Relaxed structures: La2AgAl7

In La2AgAl7, one Al atom in 28 (site 2 of 5) was replaced by Zn, Ge or Sn. All runs used one cell of 40 atoms, in which the atoms and the lattice relaxed.

La2AgAl7 (P-4m2), relaxed in r2SCAN:
{"group": "P-4m2", "cell": {"a": 4.369, "c": 11.07}, "sites": [["Ag", "1a", 0, 0, 0], ["Al", "1b", 0.5, 0.5, 0], ["Al", "1c", 0.5, 0.5, 0.5], ["Al", "1d", 0, 0, 0.5], ["Al", "2g", 0, 0.5, 0.6367], ["Al", "2g", 0, 0.5, 0.8676], ["La", "2g", 0, 0.5, 0.2528]]}

La2AgAl7 (P-4m2), relaxed in PBEsol:
{"group": "P-4m2", "cell": {"a": 4.319, "c": 11.058}, "sites": [["Ag", "1a", 0, 0, 0], ["Al", "1b", 0.5, 0.5, 0], ["Al", "1c", 0.5, 0.5, 0.5], ["Al", "1d", 0, 0, 0.5], ["Al", "2g", 0, 0.5, 0.6382], ["Al", "2g", 0, 0.5, 0.8672], ["La", "2g", 0, 0.5, 0.2526]]}

La2AgAl7 (P-4m2), relaxed in HSE06:
{"group": "P-4m2", "cell": {"a": 4.363, "c": 11.085}, "sites": [["Ag", "1a", 0, 0, 0], ["Al", "1b", 0.5, 0.5, 0], ["Al", "1c", 0.5, 0.5, 0.5], ["Al", "1d", 0, 0, 0.5], ["Al", "2g", 0, 0.5, 0.637], ["Al", "2g", 0, 0.5, 0.8668], ["La", "2g", 0, 0.5, 0.2529]]}

Zn substituting for Al (site 2 of 5) in La2AgAl7 (P-4m2), 1 in 28, relaxed in r2SCAN:
{"group": "I-4m2", "cell": {"a": 8.724, "c": 22.135}, "sites": [["Ag", "8g", 0.2496, 0.2496, 0], ["Al", "2a", 0, 0, 0], ["Al", "2b", 0, 0, 0.5], ["Al", "2d", 0, 0.5, 0.75], ["Al", "4e", 0, 0, 0.2492], ["Al", "4f", 0, 0.5, 0.0004], ["Al", "8h", 0.2491, 0.2509, 0.75], ["Al", "8i", 0, 0.2496, 0.6815], ["Al", "8i", 0, 0.2499, 0.0669], ["Al", "8i", 0, 0.2502, 0.5661], ["Al", "8i", 0, 0.2555, 0.1827], ["La", "8i", 0, 0.2492, 0.8733], ["La", "8i", 0, 0.2494, 0.3733], ["Zn", "2c", 0, 0.5, 0.25]]}

Zn substituting for Al (site 2 of 5) in La2AgAl7 (P-4m2), 1 in 28, relaxed in PBEsol:
{"group": "I-4m2", "cell": {"a": 8.623, "c": 22.101}, "sites": [["Ag", "8g", 0.2495, 0.2495, 0], ["Al", "2a", 0, 0, 0], ["Al", "2b", 0, 0, 0.5], ["Al", "2d", 0, 0.5, 0.75], ["Al", "4e", 0, 0, 0.249], ["Al", "4f", 0, 0.5, 0.0004], ["Al", "8h", 0.2494, 0.2506, 0.75], ["Al", "8i", 0, 0.2494, 0.6808], ["Al", "8i", 0, 0.2498, 0.0672], ["Al", "8i", 0, 0.2503, 0.5663], ["Al", "8i", 0, 0.2564, 0.182], ["La", "8i", 0, 0.2491, 0.8733], ["La", "8i", 0, 0.2492, 0.3735], ["Zn", "2c", 0, 0.5, 0.25]]}

Zn substituting for Al (site 2 of 5) in La2AgAl7 (P-4m2), 1 in 28, relaxed in HSE06:
{"group": "I-4m2", "cell": {"a": 8.713, "c": 22.175}, "sites": [["Ag", "8g", 0.2498, 0.2498, 0], ["Al", "2a", 0, 0, 0], ["Al", "2b", 0, 0, 0.5], ["Al", "2d", 0, 0.5, 0.75], ["Al", "4e", 0, 0, 0.2492], ["Al", "4f", 0, 0.5, 0.0002], ["Al", "8h", 0.2497, 0.2503, 0.75], ["Al", "8i", 0, 0.2495, 0.6814], ["Al", "8i", 0, 0.2499, 0.0671], ["Al", "8i", 0, 0.2501, 0.5665], ["Al", "8i", 0, 0.2545, 0.1821], ["La", "8i", 0, 0.2494, 0.3734], ["La", "8i", 0, 0.2494, 0.8734], ["Zn", "2c", 0, 0.5, 0.25]]}

Ge substituting for Al (site 2 of 5) in La2AgAl7 (P-4m2), 1 in 28, relaxed in r2SCAN:
{"group": "I-4m2", "cell": {"a": 8.775, "c": 21.993}, "sites": [["Ag", "8g", 0.2485, 0.2485, 0], ["Al", "2a", 0, 0, 0], ["Al", "2b", 0, 0, 0.5], ["Al", "2d", 0, 0.5, 0.75], ["Al", "4e", 0, 0, 0.2514], ["Al", "4f", 0, 0.5, 0.001], ["Al", "8h", 0.2441, 0.2559, 0.75], ["Al", "8i", 0, 0.2492, 0.1843], ["Al", "8i", 0, 0.2501, 0.0674], ["Al", "8i", 0, 0.2507, 0.5651], ["Al", "8i", 0, 0.2511, 0.6805], ["Ge", "2c", 0, 0.5, 0.25], ["La", "8i", 0, 0.2486, 0.8736], ["La", "8i", 0, 0.2489, 0.3736]]}

Ge substituting for Al (site 2 of 5) in La2AgAl7 (P-4m2), 1 in 28, relaxed in PBEsol:
{"group": "I-4m2", "cell": {"a": 8.668, "c": 21.994}, "sites": [["Ag", "8g", 0.2488, 0.2488, 0], ["Al", "2a", 0, 0, 0], ["Al", "2b", 0, 0, 0.5], ["Al", "2d", 0, 0.5, 0.75], ["Al", "4e", 0, 0, 0.2513], ["Al", "4f", 0, 0.5, 0.0009], ["Al", "8h", 0.245, 0.255, 0.75], ["Al", "8i", 0, 0.2491, 0.1831], ["Al", "8i", 0, 0.25, 0.0675], ["Al", "8i", 0, 0.2506, 0.5654], ["Al", "8i", 0, 0.251, 0.6798], ["Ge", "2c", 0, 0.5, 0.25], ["La", "8i", 0, 0.2488, 0.8737], ["La", "8i", 0, 0.2492, 0.3736]]}

Ge substituting for Al (site 2 of 5) in La2AgAl7 (P-4m2), 1 in 28, relaxed in HSE06:
{"group": "I-4m2", "cell": {"a": 8.759, "c": 22.05}, "sites": [["Ag", "8g", 0.2487, 0.2487, 0], ["Al", "2a", 0, 0, 0], ["Al", "2b", 0, 0, 0.5], ["Al", "2d", 0, 0.5, 0.75], ["Al", "4e", 0, 0, 0.2513], ["Al", "4f", 0, 0.5, 0.0009], ["Al", "8h", 0.2448, 0.2552, 0.75], ["Al", "8i", 0, 0.2489, 0.1838], ["Al", "8i", 0, 0.2502, 0.0677], ["Al", "8i", 0, 0.2506, 0.5656], ["Al", "8i", 0, 0.2511, 0.6804], ["Ge", "2c", 0, 0.5, 0.25], ["La", "8i", 0, 0.2487, 0.8735], ["La", "8i", 0, 0.2489, 0.3736]]}

Sn substituting for Al (site 2 of 5) in La2AgAl7 (P-4m2), 1 in 28, relaxed in r2SCAN:
{"group": "I-4m2", "cell": {"a": 8.786, "c": 22.131}, "sites": [["Ag", "8g", 0.2494, 0.2494, 0], ["Al", "2a", 0, 0, 0], ["Al", "2b", 0, 0, 0.5], ["Al", "2d", 0, 0.5, 0.75], ["Al", "4e", 0, 0, 0.2527], ["Al", "4f", 0, 0.5, 0.0007], ["Al", "8h", 0.244, 0.256, 0.75], ["Al", "8i", 0, 0.2393, 0.1815], ["Al", "8i", 0, 0.25, 0.0662], ["Al", "8i", 0, 0.2504, 0.5652], ["Al", "8i", 0, 0.2514, 0.6803], ["La", "8i", 0, 0.2488, 0.3747], ["La", "8i", 0, 0.2508, 0.8744], ["Sn", "2c", 0, 0.5, 0.25]]}

Sn substituting for Al (site 2 of 5) in La2AgAl7 (P-4m2), 1 in 28, relaxed in PBEsol:
{"group": "I-4m2", "cell": {"a": 8.678, "c": 22.132}, "sites": [["Ag", "8g", 0.2495, 0.2495, 0], ["Al", "2a", 0, 0, 0], ["Al", "2b", 0, 0, 0.5], ["Al", "2d", 0, 0.5, 0.75], ["Al", "4e", 0, 0, 0.2529], ["Al", "4f", 0, 0.5, 0.0006], ["Al", "8h", 0.2443, 0.2557, 0.75], ["Al", "8i", 0, 0.2388, 0.1805], ["Al", "8i", 0, 0.2501, 0.0663], ["Al", "8i", 0, 0.2502, 0.5654], ["Al", "8i", 0, 0.2515, 0.6795], ["La", "8i", 0, 0.2493, 0.3745], ["La", "8i", 0, 0.251, 0.8745], ["Sn", "2c", 0, 0.5, 0.25]]}

Sn substituting for Al (site 2 of 5) in La2AgAl7 (P-4m2), 1 in 28, relaxed in HSE06:
{"group": "I-4m2", "cell": {"a": 8.77, "c": 22.18}, "sites": [["Ag", "8g", 0.2494, 0.2494, 0], ["Al", "2a", 0, 0, 0], ["Al", "2b", 0, 0, 0.5], ["Al", "2d", 0, 0.5, 0.75], ["Al", "4e", 0, 0, 0.2527], ["Al", "4f", 0, 0.5, 0.0007], ["Al", "8h", 0.2442, 0.2558, 0.75], ["Al", "8i", 0, 0.2391, 0.1812], ["Al", "8i", 0, 0.25, 0.0666], ["Al", "8i", 0, 0.2503, 0.5656], ["Al", "8i", 0, 0.2514, 0.6801], ["La", "8i", 0, 0.249, 0.3746], ["La", "8i", 0, 0.2509, 0.8743], ["Sn", "2c", 0, 0.5, 0.25]]}
